Relaxed structures: YScPd

One point defect at a time was put into YScPd: Sc vacancy; Sc-on-Y antisite; Pd vacancy (9-fold site). The perfect cell has 27 atoms. Its lattice was held, and the atoms relaxed.

YScPd (P31m), relaxed in r2SCAN+D3(BJ)-ATM:
{"group": "P31m", "cell": {"a": 7.051, "c": 4.758}, "sites": [["Pd", "1a", 0, 0, 0.0003], ["Pd", "2b", "1/3", "2/3", 0.4995], ["Sc", "3c", 0, 0.2601, 0.5001], ["Y", "3c", 0, 0.5922, 0.0002]]}

A neutral Sc vacancy in YScPd (P31m), 27-atom cell, relaxed in r2SCAN:
26
Lattice="3.5397 6.131 4.7794 7.0794 0 -4.7794 -3.5397 6.131 -4.7794" pbc="T T T"
Sc 2.666 4.605 -7.124
Sc 5.298 6.125 -7.124
Y 0.649 6.157 -4.807
Y 4.963 8.647 -4.807
Y 5.044 3.526 -4.556
Pd 3.615 6 -4.563
Pd 3.38 2.065 -2.377
Pd -0.084 4.12 -2.36
Pd 7.141 4.237 -2.377
Sc 2.52 4.598 -2.381
Sc 5.377 6.247 -2.381
Sc 2.587 7.781 -2.392
Pd -0.038 8.1 -2.434
Pd 7.093 8.264 -2.36
Pd 3.623 10.214 -2.434
Y 5.017 3.572 -0.242
Y 1.425 2.445 0.023
Y 0.615 6.129 0.009
Pd 3.531 6.146 -0.002
Y 7.789 6.119 0.023
Y 5.004 8.663 0.009
Y 1.454 9.744 0.022
Sc 2.691 4.5 2.327
Sc 5.377 6.051 2.327
Sc 2.612 7.738 2.387
Pd 3.602 6.024 4.578

A neutral Sc vacancy in YScPd (P31m), 27-atom cell, relaxed in PBEsol:
26
Lattice="3.5124 6.0837 4.6762 7.0249 0 -4.6762 -3.5124 6.0837 -4.6762" pbc="T T T"
Sc 2.647 4.601 -6.964
Sc 5.23 6.091 -6.964
Y 0.623 6.105 -4.7
Y 4.939 8.597 -4.7
Pd 3.578 5.97 -4.488
Y 5.01 3.49 -4.439
Sc 2.571 7.714 -2.354
Pd -0.031 8.031 -2.373
Pd 3.598 10.126 -2.373
Pd 3.352 2.037 -2.327
Pd -0.093 4.091 -2.304
Pd 7.097 4.199 -2.327
Sc 2.509 4.57 -2.325
Sc 5.325 6.196 -2.325
Pd 7.041 8.21 -2.304
Y 5.001 3.505 -0.267
Y 1.413 2.435 0.018
Y 0.603 6.084 0.012
Pd 3.503 6.1 -0.008
Y 7.722 6.077 0.018
Y 4.967 8.603 0.012
Y 1.447 9.662 0.02
Sc 2.686 4.467 2.266
Sc 5.325 5.991 2.266
Sc 2.597 7.669 2.342
Pd 3.572 5.98 4.501

A neutral Sc vacancy in YScPd (P31m), 27-atom cell, relaxed in r2SCAN+D3(BJ)-ATM:
26
Lattice="3.5256 6.1065 4.7581 7.0512 0 -4.7581 -3.5256 6.1065 -4.7581" pbc="T T T"
Sc 2.653 4.604 -7.092
Sc 5.263 6.111 -7.092
Y 0.641 6.132 -4.783
Y 4.946 8.618 -4.783
Y 5.028 3.505 -4.537
Pd 3.6 5.978 -4.549
Pd 3.382 2.049 -2.369
Pd -0.088 4.109 -2.351
Pd 7.111 4.202 -2.369
Sc 2.514 4.575 -2.368
Sc 5.358 6.217 -2.368
Sc 2.582 7.741 -2.378
Pd -0.033 8.07 -2.421
Pd 7.062 8.238 -2.351
Pd 3.605 10.17 -2.421
Y 5.004 3.546 -0.238
Y 1.418 2.441 0.023
Y 0.606 6.103 0.008
Pd 3.518 6.119 -0.002
Y 7.754 6.099 0.023
Y 4.988 8.633 0.008
Y 1.449 9.703 0.02
Sc 2.68 4.485 2.314
Sc 5.353 6.028 2.314
Sc 2.601 7.707 2.372
Pd 3.584 6.005 4.566

A neutral Sc-on-Y antisite in YScPd (P31m), 27-atom cell, relaxed in r2SCAN:
27
Lattice="3.5397 6.131 4.7794 7.0794 0 -4.7794 -3.5397 6.131 -4.7794" pbc="T T T"
Sc 4.962 3.667 -4.792
Y 0.663 6.144 -4.775
Pd 3.58 6.061 -4.778
Y 4.967 8.629 -4.775
Sc 6.138 1.63 -2.478
Pd 3.544 2.039 -2.418
Pd 0.007 4.101 -2.361
Pd 7.081 4.082 -2.418
Sc 2.648 4.522 -2.439
Sc 5.379 6.099 -2.439
Sc 2.618 7.728 -2.355
Pd -0.001 8.177 -2.381
Pd 7.064 8.175 -2.361
Pd 3.538 10.22 -2.381
Sc -1.705 6.118 -2.344
Sc 6.173 10.667 -2.344
Y 1.42 2.511 -0.008
Y 4.981 3.635 -0.006
Y 0.648 6.106 0
Pd 3.54 6.13 -0.008
Y 7.735 6.156 -0.008
Y 5.007 8.622 0
Y 1.441 9.766 0.014
Pd 0.008 12.247 0.003
Sc 2.62 4.538 2.392
Sc 5.379 6.131 2.392
Sc 2.596 7.765 2.443

A neutral Sc-on-Y antisite in YScPd (P31m), 27-atom cell, relaxed in PBEsol:
27
Lattice="3.5124 6.0837 4.6762 7.0249 0 -4.6762 -3.5124 6.0837 -4.6762" pbc="T T T"
Sc 4.93 3.628 -4.683
Pd 3.548 6.022 -4.676
Y 0.648 6.094 -4.673
Y 4.936 8.57 -4.673
Sc 6.1 1.603 -2.407
Pd 3.52 2.03 -2.366
Pd 7.019 4.05 -2.366
Sc 2.628 4.497 -2.378
Sc 5.329 6.056 -2.378
Pd 0.002 4.065 -2.312
Sc -1.702 6.07 -2.301
Sc 2.605 7.656 -2.319
Pd -0.002 8.113 -2.331
Pd 7.015 8.114 -2.312
Pd 3.512 10.142 -2.331
Sc 6.132 10.593 -2.301
Y 1.416 2.497 -0.005
Y 4.946 3.602 -0.004
Y 0.635 6.063 -0.001
Pd 3.511 6.086 -0.004
Y 7.667 6.106 -0.005
Y 4.969 8.565 -0.001
Y 1.435 9.681 0.008
Pd 0.01 12.15 0.005
Sc 2.601 4.514 2.339
Sc 5.328 6.088 2.339
Sc 2.583 7.693 2.387

A neutral Sc-on-Y antisite in YScPd (P31m), 27-atom cell, relaxed in r2SCAN+D3(BJ)-ATM:
27
Lattice="3.5256 6.1065 4.7581 7.0512 0 -4.7581 -3.5256 6.1065 -4.7581" pbc="T T T"
Sc 4.946 3.647 -4.769
Pd 3.563 6.042 -4.757
Y 0.654 6.12 -4.754
Y 4.95 8.6 -4.754
Sc 6.117 1.619 -2.466
Pd 3.531 2.033 -2.408
Pd 0.006 4.083 -2.351
Pd 7.051 4.065 -2.408
Sc 2.638 4.507 -2.427
Sc 5.354 6.076 -2.427
Pd -0.001 8.144 -2.371
Pd 7.038 8.143 -2.351
Pd 3.525 10.179 -2.371
Sc -1.702 6.094 -2.333
Sc 2.609 7.694 -2.347
Sc 6.15 10.627 -2.333
Y 1.418 2.505 -0.008
Y 4.964 3.615 -0.007
Y 0.64 6.082 0.001
Pd 3.526 6.106 -0.007
Y 7.699 6.131 -0.008
Y 4.989 8.593 0.001
Y 1.438 9.722 0.015
Pd 0.009 12.197 0.003
Sc 2.611 4.522 2.38
Sc 5.355 6.106 2.38
Sc 2.589 7.729 2.433

A neutral Pd vacancy (9-fold site) in YScPd (P31m), 27-atom cell, relaxed in r2SCAN:
{"group": "R3m", "cell": {"a": 12.262, "c": 14.338}, "sites": [["Pd", "3a", 0, 0, 0.3344], ["Pd", "3a", 0, 0, 0.6645], ["Pd", "18c", 0.0021, 0.3338, 0.4995], ["Sc", "9b", 0.1759, 0.0879, 0.8262], ["Sc", "9b", 0.1759, 0.088, 0.4961], ["Sc", "9b", 0.1821, 0.091, 0.1783], ["Y", "9b", 0.061, 0.5305, 0.9993], ["Y", "9b", 0.0611, 0.5305, 0.3313], ["Y", "9b", 0.0829, 0.5414, 0.6701]]}

A neutral Pd vacancy (9-fold site) in YScPd (P31m), 27-atom cell, relaxed in PBEsol:
{"group": "R3m", "cell": {"a": 12.167, "c": 14.029}, "sites": [["Pd", "3a", 0, 0, 0.3333], ["Pd", "3a", 0, 0, 0.6652], ["Pd", "18c", 0.0016, 0.3335, 0.4997], ["Sc", "9b", 0.1743, 0.0872, 0.4966], ["Sc", "9b", 0.175, 0.0875, 0.828], ["Sc", "9b", 0.1799, 0.0899, 0.176], ["Y", "9b", 0.0603, 0.5301, 0.9993], ["Y", "9b", 0.061, 0.5305, 0.3321], ["Y", "9b", 0.0778, 0.5389, 0.6691]]}

A neutral Pd vacancy (9-fold site) in YScPd (P31m), 27-atom cell, relaxed in r2SCAN+D3(BJ)-ATM:
{"group": "R3m", "cell": {"a": 12.213, "c": 14.274}, "sites": [["Pd", "3a", 0, 0, 0.3347], ["Pd", "3a", 0, 0, 0.6639], ["Pd", "18c", 0.0023, 0.3338, 0.4995], ["Sc", "9b", 0.1752, 0.0876, 0.8263], ["Sc", "9b", 0.1757, 0.0879, 0.4956], ["Sc", "9b", 0.1819, 0.091, 0.1788], ["Y", "9b", 0.06, 0.53, 0.9993], ["Y", "9b", 0.0606, 0.5303, 0.3312], ["Y", "9b", 0.0849, 0.5425, 0.6702]]}
